Relaxed structures: AsTe

In AsTe, every Te atom was replaced by S or Se. Each began in the structure of AsTe, and the atoms and the lattice relaxed within its symmetry.

AsS (Fm-3m), unstable to distortion according to a learned potential, relaxed in PBE (VASP):
{"group": "Fm-3m", "cell": {"a": 5.362}, "sites": [["As", "4a", 0, 0, 0], ["S", "4b", 0, 0, 0.5]]}

AsSe (Fm-3m), unstable to distortion according to a learned potential, relaxed in PBE (VASP):
{"group": "Fm-3m", "cell": {"a": 5.593}, "sites": [["As", "4a", 0, 0, 0], ["Se", "4b", 0, 0, 0.5]]}

AsSe (Fm-3m), held on the lattice of AsTe, relaxed in PBE (VASP):
{"group": "Fm-3m", "cell": {"a": 5.935}, "sites": [["As", "4a", 0, 0, 0], ["Se", "4b", 0, 0, 0.5]]}
